Relaxed structures: HfAs

Films of HfAs were cut with (001), (010) or (110) faces. Each has the bulk's composition, and bare surfaces. The in-plane lattice was held at the bulk's, and all atoms relaxed.

The (010) surface of HfAs (Cmcm), 9.7 Å film, relaxed in r2SCAN:
24
Lattice="13.1802 0 0 0 3.6075 0 0 0 20.9854" pbc="T T F"
As 3.295 1.804 6.467
As 7.292 1.804 6.606
As 12.479 1.804 6.606
Hf 9.885 1.804 6.937
Hf 1.443 0 7.291
Hf 5.147 0 7.291
Hf 7.944 0 8.768
Hf 11.826 0 8.768
Hf 3.295 1.804 9.321
As 0.679 1.804 9.358
As 5.911 1.804 9.358
As 9.885 1.804 9.632
As 3.295 0 11.354
As 7.27 0 11.628
As 12.501 0 11.628
Hf 9.885 0 11.664
Hf 1.354 1.804 12.217
Hf 5.236 1.804 12.217
Hf 8.033 1.804 13.694
Hf 11.737 1.804 13.694
Hf 3.295 0 14.048
As 0.701 0 14.379
As 5.889 0 14.379
As 9.885 0 14.519

The (010) surface of HfAs (Cmcm), 9.7 Å film, relaxed in PBEsol:
24
Lattice="13.0978 0 0 0 3.5634 0 0 0 20.9854" pbc="T T F"
As 3.274 1.782 6.487
As 7.233 1.782 6.64
As 12.414 1.782 6.64
Hf 9.823 1.782 6.961
Hf 1.429 0 7.325
Hf 5.12 0 7.325
Hf 7.913 0 8.782
Hf 11.734 0 8.782
Hf 3.274 1.782 9.315
As 0.659 1.782 9.389
As 5.89 1.782 9.389
As 9.823 1.782 9.654
As 3.274 0 11.331
As 7.208 0 11.597
As 12.439 0 11.597
Hf 9.823 0 11.671
Hf 1.364 1.782 12.204
Hf 5.185 1.782 12.204
Hf 7.978 1.782 13.66
Hf 11.669 1.782 13.66
Hf 3.274 0 14.024
As 0.684 0 14.345
As 5.865 0 14.345
As 9.823 0 14.498

The (110) surface of HfAs (Cmcm), 10.0 Å film, relaxed in r2SCAN:
36
Lattice="13.1802 0 0 0 5.2078 0 0 0 22.5195" pbc="T T F"
As 7.677 2.676 6.251
As 12.093 2.676 6.251
Hf 7.86 0.097 6.758
Hf 11.91 0.097 6.758
As 3.295 2.78 7.245
Hf 9.885 2.528 7.703
Hf 3.295 0.172 8.185
As 0.669 0.18 8.438
As 5.921 0.18 8.438
As 9.885 5.053 8.428
Hf 1.401 2.701 9.236
Hf 5.189 2.701 9.236
Hf 8.012 1.091 9.972
Hf 11.758 1.091 9.972
As 3.295 4.046 10.588
As 7.296 3.659 10.727
As 12.474 3.659 10.727
Hf 9.885 3.611 10.926
Hf 3.295 1.365 11.593
As 0.706 1.317 11.793
As 5.884 1.317 11.793
As 9.885 0.93 11.931
Hf 1.422 3.885 12.548
Hf 5.168 3.885 12.548
Hf 7.991 2.275 13.284
Hf 11.779 2.275 13.284
As 7.259 4.796 14.082
As 12.511 4.796 14.082
As 3.295 5.13 14.092
Hf 9.885 4.804 14.334
Hf 3.295 2.448 14.817
As 9.885 2.196 15.274
Hf 1.27 4.879 15.762
Hf 5.32 4.879 15.762
As 1.087 2.3 16.268
As 5.503 2.3 16.268

The (110) surface of HfAs (Cmcm), 10.0 Å film, relaxed in PBEsol:
36
Lattice="13.0978 0 0 0 5.1555 0 0 0 22.5195" pbc="T T F"
As 7.533 2.569 6.46
As 12.114 2.569 6.46
Hf 7.86 0.002 6.841
Hf 11.786 0.002 6.841
As 3.274 2.721 7.255
Hf 9.823 2.452 7.779
Hf 3.274 0.146 8.193
As 0.653 0.132 8.497
As 5.896 0.132 8.497
As 9.823 4.953 8.537
Hf 1.374 2.651 9.223
Hf 5.175 2.651 9.223
Hf 7.974 1.114 9.99
Hf 11.673 1.114 9.99
As 3.274 3.983 10.563
As 7.237 3.651 10.746
As 12.41 3.651 10.746
Hf 9.823 3.589 10.979
Hf 3.274 1.337 11.54
As 0.688 1.275 11.774
As 5.861 1.275 11.774
As 9.823 0.943 11.957
Hf 1.425 3.812 12.529
Hf 5.124 3.812 12.529
Hf 7.923 2.275 13.296
Hf 11.724 2.275 13.296
As 7.202 4.794 14.022
As 12.445 4.794 14.022
As 3.274 5.128 13.983
Hf 9.823 4.78 14.327
Hf 3.274 2.474 14.741
As 9.823 2.205 15.265
Hf 1.312 4.924 15.679
Hf 5.237 4.924 15.679
As 0.984 2.357 16.059
As 5.565 2.357 16.059
